Relaxed structures: BaLaAgS3

In BaLaAgS3, a fraction x of the Ag atoms was replaced by Na. Every composition used one cell of 12 atoms with 2 of these sites, and the atoms and the lattice relaxed.

BaLaAgS3 (Cmcm), relaxed in PBE0:
{"group": "Cmcm", "cell": {"a": 4.248, "b": 13.793, "c": 10.792}, "sites": [["Ag", "4c", 0, 0.4739, 0.75], ["Ba", "4c", 0, 0.2517, 0.25], ["La", "4a", 0, 0, 0], ["S", "4c", 0, 0.0809, 0.75], ["S", "8f", 0, 0.3639, 0.5629]]}

Ba2La2NaAgS6 (Amm2), relaxed in PBEsol:
{"group": "Amm2", "cell": {"a": 10.677, "b": 4.252, "c": 13.604}, "sites": [["Ag", "2a", 0, 0, 0.5251], ["Ba", "2a", 0, 0, 0.253], ["Ba", "2b", 0.5, 0, 0.7489], ["La", "4c", 0.2447, 0, 0.9996], ["Na", "2b", 0.5, 0, 0.4765], ["S", "2a", 0, 0, 0.919], ["S", "2b", 0.5, 0, 0.0841], ["S", "4c", 0.1861, 0, 0.6352], ["S", "4c", 0.3059, 0, 0.3619]]}

Ba2La2NaAgS6 (Amm2), relaxed in r2SCAN:
{"group": "Amm2", "cell": {"a": 10.839, "b": 4.311, "c": 13.844}, "sites": [["Ag", "2a", 0, 0, 0.5257], ["Ba", "2a", 0, 0, 0.2529], ["Ba", "2b", 0.5, 0, 0.7481], ["La", "4c", 0.2452, 0, 0.9992], ["Na", "2b", 0.5, 0, 0.4772], ["S", "2a", 0, 0, 0.9193], ["S", "2b", 0.5, 0, 0.0821], ["S", "4c", 0.1867, 0, 0.6341], ["S", "4c", 0.3079, 0, 0.3639]]}

Ba2La2NaAgS6 (Amm2), relaxed in PBE0:
{"group": "Amm2", "cell": {"a": 10.84, "b": 4.298, "c": 13.845}, "sites": [["Ag", "2a", 0, 0, 0.5249], ["Ba", "2a", 0, 0, 0.2525], ["Ba", "2b", 0.5, 0, 0.7485], ["La", "4c", 0.2451, 0, 0.9992], ["Na", "2b", 0.5, 0, 0.478], ["S", "2a", 0, 0, 0.9184], ["S", "2b", 0.5, 0, 0.0831], ["S", "4c", 0.1864, 0, 0.6334], ["S", "4c", 0.3084, 0, 0.3647]]}

BaLaNaS3 (Cmcm), unstable to distortion according to a learned potential, relaxed in PBE0:
{"group": "Cmcm", "cell": {"a": 4.359, "b": 13.891, "c": 10.85}, "sites": [["Ba", "4c", 0, 0.2527, 0.25], ["La", "4a", 0, 0, 0], ["Na", "4c", 0, 0.4799, 0.75], ["S", "4c", 0, 0.0832, 0.75], ["S", "8f", 0, 0.3672, 0.5583]]}
